Relaxed structures: Ba2Ag3Al4Sn

In Ba2Ag3Al4Sn, one Al atom in 12 (site 3 of 3) was replaced by Ge or In. All runs used one cell of 30 atoms, in which the atoms and the lattice relaxed.

Ba2Ag3Al4Sn (C222), relaxed in r2SCAN:
{"group": "C222", "cell": {"a": 6.49, "b": 6.528, "c": 11.435}, "sites": [["Ag", "2a", 0, 0, 0], ["Ag", "4k", 0.25, 0.25, 0.3766], ["Al", "2c", 0, 0.5, 0.5], ["Al", "2d", 0, 0, 0.5], ["Al", "4k", 0.25, 0.25, 0.14], ["Ba", "4k", 0.25, 0.25, 0.7451], ["Sn", "2b", 0, 0.5, 0]]}

Ba2Ag3Al4Sn (C222), relaxed in PBEsol:
{"group": "C222", "cell": {"a": 6.44, "b": 6.478, "c": 11.199}, "sites": [["Ag", "2a", 0, 0, 0], ["Ag", "4k", 0.25, 0.25, 0.3774], ["Al", "2c", 0, 0.5, 0.5], ["Al", "2d", 0, 0, 0.5], ["Al", "4k", 0.25, 0.25, 0.1422], ["Ba", "4k", 0.25, 0.25, 0.7451], ["Sn", "2b", 0, 0.5, 0]]}

Ba2Ag3Al4Sn (C222), relaxed in HSE06:
{"group": "C222", "cell": {"a": 6.444, "b": 6.478, "c": 11.677}, "sites": [["Ag", "2a", 0, 0, 0], ["Ag", "4k", 0.25, 0.25, 0.3741], ["Al", "2c", 0, 0.5, 0.5], ["Al", "2d", 0, 0, 0.5], ["Al", "4k", 0.25, 0.25, 0.14], ["Ba", "4k", 0.25, 0.25, 0.7454], ["Sn", "2b", 0, 0.5, 0]]}

Ge substituting for Al (site 3 of 3) in Ba2Ag3Al4Sn (C222), 1 in 12, relaxed in r2SCAN:
30
Lattice="4.572 4.6048 0 -9.1034 4.5643 0 0 0 11.5743" pbc="T T T"
Ag -0.008 0.006 0.04
Sn -2.239 2.273 0.005
Sn 2.253 2.318 0.005
Ag -4.545 4.578 0.019
Ag 0.021 4.585 0.04
Sn -2.259 6.88 0.009
Al -6.825 4.58 1.621
Al -2.265 4.576 1.621
Al 2.293 4.598 1.631
Ba -4.572 2.301 2.913
Ba -4.518 6.854 2.913
Ba 0.007 2.296 3.021
Ag 2.293 4.598 4.319
Ag -6.816 4.561 4.362
Ag -2.274 4.595 4.362
Al -2.426 2.279 5.771
Al -4.545 4.578 5.819
Al 0.025 4.755 5.772
Al -6.664 6.877 5.771
Al -2.259 6.88 5.816
Al -4.543 9.006 5.772
Ag 0.007 2.296 6.926
Ag -4.589 2.331 7.317
Ag -4.501 6.825 7.317
Ba -6.905 4.605 8.635
Ba -2.185 4.551 8.635
Ba 2.293 4.598 8.646
Ge 0.007 2.296 9.872
Al -4.547 2.388 9.972
Al -4.543 6.767 9.972

Ge substituting for Al (site 3 of 3) in Ba2Ag3Al4Sn (C222), 1 in 12, relaxed in PBEsol:
30
Lattice="4.5365 4.5598 0 -9.0298 4.5168 0 0 0 11.3453" pbc="T T T"
Sn -2.23 2.265 0
Sn 2.245 2.28 0
Ag -9.023 4.519 0.015
Ag -4.508 4.531 0.014
Ag 0.008 4.543 0.015
Sn -2.239 6.811 0.005
Al -6.756 4.521 1.622
Al -2.259 4.541 1.622
Al 2.275 4.553 1.604
Ba 0.007 2.273 2.911
Ba -4.493 6.802 2.884
Ba 0.014 6.82 2.884
Ag 2.275 4.553 4.23
Ag -6.769 4.525 4.281
Ag -2.246 4.538 4.281
Al -2.307 2.243 5.663
Al -4.508 4.531 5.698
Al 0.038 4.603 5.666
Al -6.709 6.819 5.663
Al -2.239 6.811 5.691
Al -4.517 9.019 5.666
Ag 0.007 2.273 6.965
Ag -4.524 2.276 7.114
Ag -4.492 6.786 7.114
Ba -6.827 4.539 8.458
Ba -2.189 4.524 8.458
Ba 2.275 4.553 8.492
Al -4.507 2.341 9.734
Ge 0.007 2.273 9.659
Al -4.508 6.722 9.734

Ge substituting for Al (site 3 of 3) in Ba2Ag3Al4Sn (C222), 1 in 12, relaxed in HSE06:
30
Lattice="4.5498 4.5839 0 -9.076 4.5604 0 0 0 11.7409" pbc="T T T"
Ag -0.022 0.021 0.035
Sn -2.242 2.254 0.016
Sn 2.249 2.322 0.016
Ag -4.534 4.568 0.033
Ag 0.03 4.555 0.035
Sn -2.259 6.86 0.018
Al -6.812 4.577 1.644
Al -2.257 4.559 1.644
Al 2.279 4.58 1.688
Ba -4.559 2.3 2.926
Ba -4.509 6.837 2.926
Ba 0.004 2.288 3.083
Ag -6.779 4.537 4.383
Ag -2.289 4.599 4.383
Ag 2.279 4.58 4.418
Al -2.495 2.323 5.853
Al -4.534 4.568 5.891
Al -0.029 4.819 5.85
Al -6.573 6.814 5.853
Al -2.259 6.86 5.899
Al -4.489 8.901 5.85
Ag 0.004 2.288 6.886
Ag -4.602 2.359 7.48
Ag -4.466 6.778 7.48
Ba 2.279 4.58 8.736
Ba -2.172 4.527 8.778
Ba -6.897 4.61 8.778
Ge 0.004 2.288 10.05
Al -4.537 2.407 10.129
Al -4.531 6.729 10.129

In substituting for Al (site 3 of 3) in Ba2Ag3Al4Sn (C222), 1 in 12, relaxed in r2SCAN:
30
Lattice="4.6303 4.6186 0 -9.2322 4.5902 0 0 0 11.5199" pbc="T T T"
Sn -2.296 6.909 0.003
Sn -2.368 2.262 0.051
Ag 0.067 4.695 0.082
Sn -6.855 6.938 0.051
Ag -4.66 9.122 0.082
Al -6.987 4.617 1.598
Al -2.236 4.583 1.598
Al 2.32 4.614 1.701
Ba -4.659 2.344 2.899
Ba -4.564 6.855 2.899
Ba 0.005 2.305 3.025
Ag -6.901 4.571 4.323
Ag -2.322 4.629 4.323
Ag 2.32 4.614 4.391
Al -2.497 2.341 5.729
Al -0.034 4.801 5.735
Al -6.726 6.858 5.729
Al -4.559 9.017 5.735
Al -4.611 4.6 5.772
Al -2.296 6.909 5.778
Ag 0.005 2.305 6.823
Ag -4.669 2.348 7.27
Ag -4.554 6.851 7.27
Ba 2.32 4.614 8.505
Ba -6.923 4.602 8.593
Ba -2.299 4.598 8.593
In 0.005 2.305 9.836
Al -4.63 2.308 9.926
Al -4.592 6.891 9.926
Ag -4.611 4.6 11.514

In substituting for Al (site 3 of 3) in Ba2Ag3Al4Sn (C222), 1 in 12, relaxed in PBEsol:
30
Lattice="4.596 4.5919 0 -9.1447 4.5445 0 0 0 11.2807" pbc="T T T"
Sn -2.38 2.272 0.049
Sn -6.749 6.849 0.049
Ag 0.038 4.697 0.073
Ag -4.571 9.015 0.073
Al -6.884 4.554 1.611
Al -2.245 4.566 1.611
Al 2.306 4.584 1.646
Ba -4.597 2.299 2.883
Ba 0.008 2.288 2.886
Ba -4.532 6.821 2.883
Ag -6.851 4.548 4.26
Ag -2.278 4.573 4.26
Ag 2.306 4.584 4.256
Al -2.36 2.277 5.613
Al -4.564 4.56 5.647
Al 0.018 4.655 5.617
Al -6.769 6.843 5.613
Al -2.266 6.856 5.648
Al -4.551 9.058 5.617
Ag 0.008 2.288 6.835
Ag -4.592 2.294 7.048
Ag -4.537 6.827 7.048
Ba -6.865 4.559 8.386
Ba -2.264 4.561 8.386
Ba 2.306 4.584 8.378
Al -4.596 2.313 9.66
In 0.008 2.288 9.678
Al -4.533 6.808 9.66
Ag -4.564 4.56 11.276
Sn -2.266 6.856 11.279

In substituting for Al (site 3 of 3) in Ba2Ag3Al4Sn (C222), 1 in 12, relaxed in HSE06:
30
Lattice="4.6102 4.5967 0 -9.2085 4.5848 0 0 0 11.6739" pbc="T T T"
Ag -4.602 4.589 0
Sn -2.297 6.887 0.008
Sn -2.343 2.247 0.053
Sn 2.347 2.346 0.053
Ag 4.539 4.546 0.078
Ag 0.075 4.644 0.078
Al -6.984 4.613 1.614
Al -2.22 4.564 1.614
Al 2.307 4.595 1.749
Ba -4.648 2.341 2.911
Ba -4.557 6.836 2.911
Ba 0.002 2.296 3.087
Ag -6.868 4.548 4.336
Ag -2.336 4.629 4.336
Ag 2.307 4.595 4.491
Al -2.538 2.385 5.809
Al -4.602 4.589 5.841
Al -0.091 4.832 5.812
Al -6.666 6.792 5.809
Al -4.503 8.942 5.812
Al -2.297 6.887 5.855
Ag 0.002 2.296 6.867
Ag -4.671 2.361 7.415
Ag -4.533 6.817 7.415
Ba 2.307 4.595 8.577
Ba -6.893 4.583 8.73
Ba -2.311 4.594 8.73
In 0.002 2.296 9.938
Al -4.595 6.901 10.078
Al 0.001 6.874 10.078
